Relaxed structures: PbCd3Se2Te2

Biaxial strain was applied to PbCd3Se2Te2 in the (010) plane. Positive strain is tensile. Indices refer to the conventional cell of the ordered crystal (Pm). The atoms and the rest of the lattice relaxed, so that the only stress is the imposed one.

PbCd3Se2Te2 (Pm), -0.8% biaxial strain in the (010) plane, relaxed in PBE (Quantum ESPRESSO):
{"group": "Pm", "cell": {"a": 7.767, "b": 4.637, "c": 15.658, "beta": 96.79}, "sites": [["Cd", "1a", 0.0143, 0, 0.995], ["Cd", "1a", 0.7217, 0, 0.2483], ["Cd", "1b", 0.0079, 0.5, 0.4967], ["Cd", "1b", 0.2065, 0.5, 0.2213], ["Cd", "1b", 0.4982, 0.5, 0.0072], ["Cd", "1b", 0.7852, 0.5, 0.7776], ["Pb", "1a", 0.2902, 0, 0.7477], ["Pb", "1a", 0.5088, 0, 0.4921], ["Se", "1a", 0.1728, 0, 0.5503], ["Se", "1a", 0.9605, 0, 0.8222], ["Se", "1b", 0.1733, 0.5, 0.0487], ["Se", "1b", 0.4714, 0.5, 0.8334], ["Te", "1a", 0.3793, 0, 0.2884], ["Te", "1a", 0.691, 0, 0.0641], ["Te", "1b", 0.712, 0.5, 0.5934], ["Te", "1b", 0.907, 0.5, 0.3136]]}

PbCd3Se2Te2 (Pm), -1.6% biaxial strain in the (010) plane, relaxed in PBE (Quantum ESPRESSO):
{"group": "Pm", "cell": {"a": 7.704, "b": 4.674, "c": 15.532, "beta": 96.79}, "sites": [["Cd", "1a", 0.0159, 0, 0.9944], ["Cd", "1a", 0.7175, 0, 0.2491], ["Cd", "1b", 0.0082, 0.5, 0.4977], ["Cd", "1b", 0.2007, 0.5, 0.2212], ["Cd", "1b", 0.4995, 0.5, 0.0084], ["Cd", "1b", 0.7909, 0.5, 0.7787], ["Pb", "1a", 0.2987, 0, 0.7469], ["Pb", "1a", 0.5113, 0, 0.491], ["Se", "1a", 0.173, 0, 0.5496], ["Se", "1a", 0.9657, 0, 0.8207], ["Se", "1b", 0.1714, 0.5, 0.048], ["Se", "1b", 0.4747, 0.5, 0.8339], ["Te", "1a", 0.3715, 0, 0.2877], ["Te", "1a", 0.6908, 0, 0.0642], ["Te", "1b", 0.7097, 0.5, 0.594], ["Te", "1b", 0.9004, 0.5, 0.3144]]}

PbCd3Se2Te2 (Pm), -2.4% biaxial strain in the (010) plane, relaxed in PBE (Quantum ESPRESSO):
{"group": "Pm", "cell": {"a": 7.642, "b": 4.708, "c": 15.406, "beta": 96.79}, "sites": [["Cd", "1a", 0.0182, 0, 0.9935], ["Cd", "1a", 0.7119, 0, 0.2498], ["Cd", "1b", 0.007, 0.5, 0.4992], ["Cd", "1b", 0.1929, 0.5, 0.2213], ["Cd", "1b", 0.5008, 0.5, 0.0098], ["Cd", "1b", 0.799, 0.5, 0.7799], ["Pb", "1a", 0.3108, 0, 0.7458], ["Pb", "1a", 0.5126, 0, 0.4898], ["Se", "1a", 0.1723, 0, 0.5489], ["Se", "1a", 0.974, 0, 0.8188], ["Se", "1b", 0.1694, 0.5, 0.0473], ["Se", "1b", 0.4802, 0.5, 0.8347], ["Te", "1a", 0.3624, 0, 0.2869], ["Te", "1a", 0.6912, 0, 0.0642], ["Te", "1b", 0.7054, 0.5, 0.5948], ["Te", "1b", 0.892, 0.5, 0.3154]]}

PbCd3Se2Te2 (Pm), -2.4% biaxial strain in the (010) plane, other dimensions held, relaxed in PBE (Quantum ESPRESSO):
{"group": "Pm", "cell": {"a": 7.642, "b": 4.6, "c": 15.406, "beta": 96.79}, "sites": [["Cd", "1a", 0.0166, 0, 0.9917], ["Cd", "1a", 0.7024, 0, 0.2496], ["Cd", "1b", 0.0077, 0.5, 0.4997], ["Cd", "1b", 0.1807, 0.5, 0.2205], ["Cd", "1b", 0.499, 0.5, 0.0109], ["Cd", "1b", 0.8018, 0.5, 0.7804], ["Pb", "1a", 0.3171, 0, 0.744], ["Pb", "1a", 0.5173, 0, 0.4872], ["Se", "1a", 0.1791, 0, 0.5479], ["Se", "1a", 0.9816, 0, 0.8179], ["Se", "1b", 0.1693, 0.5, 0.0477], ["Se", "1b", 0.4853, 0.5, 0.8364], ["Te", "1a", 0.3552, 0, 0.2872], ["Te", "1a", 0.694, 0, 0.0653], ["Te", "1b", 0.7072, 0.5, 0.596], ["Te", "1b", 0.8857, 0.5, 0.3175]]}
